Ti3Mn (Cmmm)

The starting structure is that of Ti (Im-3m), with 1/4 of the Ti replaced by Mn in one ordered arrangement.

Structure relaxed by PBE in the program VASP. Also run on that structure: r2SCAN (Quantum ESPRESSO). Relaxed separately: the machine-learned potential PET-OMat-S.

Computing times, on virtual CPUs of a shared server
Method | k-points | One run
PBE (VASP) | 15×15×5 | not given
r2SCAN (Quantum ESPRESSO) | 15×15×5 | 15 min on 6 CPUs
PET-OMat-S | n/a | under 1 s on 1 CPU
One run is the wall time to compute the 4-atom cell from scratch, at fixed geometry with those k-points, plus any analysis of its bands, orbitals and charges, which differs between methods.

A machine-learned potential finds that this structure, once disturbed, distorts and gains at least 25 meV per atom. The density of states is a broadened average over interpolated bands, and can be 20% or more from the value at the Fermi level itself. The properties listed below are for a state with no moment on Mn. The formation energy's elemental references include antiferromagnetic fcc Mn. The Fermi velocity is from interpolated bands, which at times puts it 10 to 20% too low.

The crystal is orthorhombic (Cmmm). Its primitive cell in extended XYZ format, in Å:
4
Lattice="1.5257 -2.3385 0 1.5257 2.3385 0 0 0 8.5933" pbc="T T T"
Ti 0 0 6.15
Ti 0 0 2.444
Ti 1.526 0 0
Mn 1.526 0 4.297

Property | Method and value
Formation energy (eV/atom) | PBE gives −0.015, PET-OMat-S gives −0.025
Volume per atom (Å³) | PBE gives 15.33, PET-OMat-S gives 15.39
Density of states at E_F (states/eV per atom) | PBE gives 1.49, r2SCAN gives 1.37
Mean Fermi velocity (10⁵ m/s) | PBE gives 2.2, r2SCAN gives 2.3

It has no band gap in PBE, and the states at the Fermi level are mainly Ti d.

At 0 K, PET-OMat-S finds it unstable, with imaginary vibration at the zone centre (down to 59i cm⁻¹).